Relaxed structures: Na2Tl3Br5

In Na2Tl3Br5, every Tl atom was replaced by K, Ag or In. Each began in the structure of Na2Tl3Br5, and the atoms and the lattice relaxed within its symmetry.

Na2Tl3Br5 (C2/m), relaxed in GAM (VASP):
{"group": "C2/m", "cell": {"a": 15.39, "b": 4.676, "c": 11.614, "beta": 120.18}, "sites": [["Br", "2c", 0, 0, 0.5], ["Br", "4i", 0.0865, 0.5, 0.8713], ["Br", "4i", 0.1964, 0, 0.328], ["Na", "4i", 0.1022, 0.5, 0.4076], ["Tl", "2a", 0, 0, 0], ["Tl", "4i", 0.2056, 0, 0.7926]]}

Na2K3Br5 (C2/m), relaxed in PBEsol (our DFT code):
{"group": "C2/m", "cell": {"a": 14.756, "b": 4.46, "c": 10.965, "beta": 119.69}, "sites": [["Br", "2c", 0, 0, 0.5], ["Br", "4i", 0.0942, 0.5, 0.8846], ["Br", "4i", 0.1953, 0, 0.3211], ["K", "2a", 0, 0, 0], ["K", "4i", 0.207, 0, 0.7948], ["Na", "4i", 0.0986, 0.5, 0.406]]}

Na2K3Br5 (C2/m), relaxed in GAM (VASP):
{"group": "C2/m", "cell": {"a": 15.174, "b": 4.585, "c": 11.268, "beta": 119.7}, "sites": [["Br", "2c", 0, 0, 0.5], ["Br", "4i", 0.0947, 0.5, 0.8867], ["Br", "4i", 0.1963, 0, 0.3192], ["K", "2a", 0, 0, 0], ["K", "4i", 0.2056, 0, 0.7952], ["Na", "4i", 0.0995, 0.5, 0.4052]]}

Na2Ag3Br5 (C2/m), relaxed in PBEsol (our DFT code):
{"group": "C2/m", "cell": {"a": 13.502, "b": 4.105, "c": 9.897, "beta": 119.15}, "sites": [["Ag", "2a", 0, 0, 0], ["Ag", "4i", 0.1924, 0, 0.7984], ["Br", "2c", 0, 0, 0.5], ["Br", "4i", 0.1046, 0.5, 0.9098], ["Br", "4i", 0.2021, 0, 0.2881], ["Na", "4i", 0.0998, 0.5, 0.3936]]}

Na2Ag3Br5 (C2/m), relaxed in GAM (VASP):
{"group": "C2/m", "cell": {"a": 14.246, "b": 4.305, "c": 10.468, "beta": 119.3}, "sites": [["Ag", "2a", 0, 0, 0], ["Ag", "4i", 0.1985, 0, 0.799], ["Br", "2c", 0, 0, 0.5], ["Br", "4i", 0.1019, 0.5, 0.9034], ["Br", "4i", 0.2003, 0, 0.2977], ["Na", "4i", 0.0989, 0.5, 0.3981]]}

Na2In3Br5 (C2/m), relaxed in PBEsol (our DFT code):
{"group": "C2/m", "cell": {"a": 14.49, "b": 4.396, "c": 11.258, "beta": 120.53}, "sites": [["Br", "2c", 0, 0, 0.5], ["Br", "4i", 0.0872, 0.5, 0.8705], ["Br", "4i", 0.1954, 0, 0.3251], ["In", "2a", 0, 0, 0], ["In", "4i", 0.2067, 0, 0.7941], ["Na", "4i", 0.1015, 0.5, 0.4099]]}

Na2In3Br5 (C2/m), relaxed in GAM (VASP):
{"group": "C2/m", "cell": {"a": 15.333, "b": 4.666, "c": 11.652, "beta": 120.06}, "sites": [["Br", "2c", 0, 0, 0.5], ["Br", "4i", 0.0825, 0.5, 0.8665], ["Br", "4i", 0.1985, 0, 0.328], ["In", "2a", 0, 0, 0], ["In", "4i", 0.1991, 0, 0.7886], ["Na", "4i", 0.1057, 0.5, 0.4068]]}

Na2K3Br5 (C2/m), held on the lattice of Na2Tl3Br5, relaxed in r2SCAN (our DFT code):
{"group": "C2/m", "cell": {"a": 14.804, "b": 4.49, "c": 11.413, "beta": 120.57}, "sites": [["Br", "2c", 0, 0, 0.5], ["Br", "4i", 0.0939, 0.5, 0.8851], ["Br", "4i", 0.1959, 0, 0.3213], ["K", "2a", 0, 0, 0], ["K", "4i", 0.2063, 0, 0.7948], ["Na", "4i", 0.0998, 0.5, 0.4062]]}

Na2K3Br5 (C2/m), held on the lattice of Na2Tl3Br5, relaxed in PBEsol (our DFT code):
{"group": "C2/m", "cell": {"a": 14.679, "b": 4.445, "c": 11.181, "beta": 120.33}, "sites": [["Br", "2c", 0, 0, 0.5], ["Br", "4i", 0.0941, 0.5, 0.8851], ["Br", "4i", 0.1956, 0, 0.3209], ["K", "2a", 0, 0, 0], ["K", "4i", 0.2067, 0, 0.7949], ["Na", "4i", 0.0991, 0.5, 0.4061]]}

Na2K3Br5 (C2/m), held on the lattice of Na2Tl3Br5, relaxed in GAM (VASP):
{"group": "C2/m", "cell": {"a": 15.39, "b": 4.676, "c": 11.614, "beta": 120.18}, "sites": [["Br", "2c", 0, 0, 0.5], ["Br", "4i", 0.0946, 0.5, 0.8883], ["Br", "4i", 0.1976, 0, 0.3184], ["K", "2a", 0, 0, 0], ["K", "4i", 0.2032, 0, 0.7945], ["Na", "4i", 0.1013, 0.5, 0.4048]]}
